Hexagonal LiCaP from first principles

This crystal was built from LiSrP (P-6m2) by replacing Sr by Ca.

r2SCAN: meta-GGA DFT (VASP), gave the structure
HSE06: hybrid DFT (VASP), at the r2SCAN geometry

Computing times, on virtual CPUs of a shared Intel Xeon server
Method | k-points | One run
r2SCAN (VASP) | 9×9×8 | not given
MS2 (GPAW) | 9×9×8 | 72 s on 2 CPUs
mTASK (VASP) | 9×9×8 | not given
PBE0 (Quantum ESPRESSO) | 5×5×4 | not given
HSE06 (VASP) | 5×5×4 | not given
RPA@r2SCAN (VASP) | n/a | not given
One run is the wall time to compute the 3-atom cell from scratch, at fixed geometry with those k-points, plus any analysis of its bands, orbitals and charges, which differs between methods. The RPA's time for a cell covers about twenty starts of its program, on the primitive cell and several k-meshes, which count as one run.

The formation energy's elemental references include orthorhombic P. For the thermal conductivity, force constants were fitted to randomly displaced supercells, with k-meshes of their own, for the phonons' Boltzmann equation with three-phonon, four-phonon and isotope scattering. The crystal is perfect, ordered and at its 0 K volume, and conduction and scattering by electrons are left out. With r2SCAN or PBEsol, half of about 90 measured crystals came within a fifth and nine in ten within a factor of 2, not counting the softest and most anharmonic, for which no value is given. Heat that tunnels between modes is added, by Wigner's formula. Where no program gave Born charges under r2SCAN, PBEsol's were used, which in eleven tests changed a value by up to 4%. Where vibrations are sensitive to thermal motion, as here, PBEsol has typically come out a sixth too low. A learned potential lacks long-range dipole forces, and is typically 10 to 25% from DFT.

The crystal is hexagonal (P-6m2). Its primitive cell in extended XYZ format, in Å:
3
Lattice="4.1509 0 0 -2.0754 3.5948 0 0 0 4.0029" pbc="T T T"
Li 0 0 0
P 2.075 1.198 0
Ca 0 2.397 2.001

At 0 K, PBEsol in the program Quantum ESPRESSO finds no imaginary vibration at the zone centre. The RPA's numerical error is about 5 meV per atom in a crystal with a clear gap and 15 in one without, or at times three times that, so it doesn't resolve smaller differences. In RPA@r2SCAN (VASP), at the r2SCAN geometry, this crystal's formation energy from the elements is −1.003 eV/atom.

Band gap (eV): r2SCAN gives 0.81, HSE06 gives 1.06
Formation energy (eV/atom): r2SCAN gives −1.042
Volume per atom (Å³): r2SCAN gives 19.91
Mean lattice thermal conductivity at 300 K (W/(m K)): r2SCAN gives 4.10

In r2SCAN the gap is indirect; the valence edge is mainly P p and Ca d. In VASP, PBEsol gives a mean lattice thermal conductivity at 300 K of 3.72 W/(m K) (while in Quantum ESPRESSO it gives 3.18 W/(m K)). mTASK in the program VASP disagrees on the band gap, giving 1.81 eV. PBE0 typically makes a semiconductor's gap 0.5 eV too wide. The hybrid PBE0 in the program Quantum ESPRESSO disagrees on the band gap, giving 1.74 eV.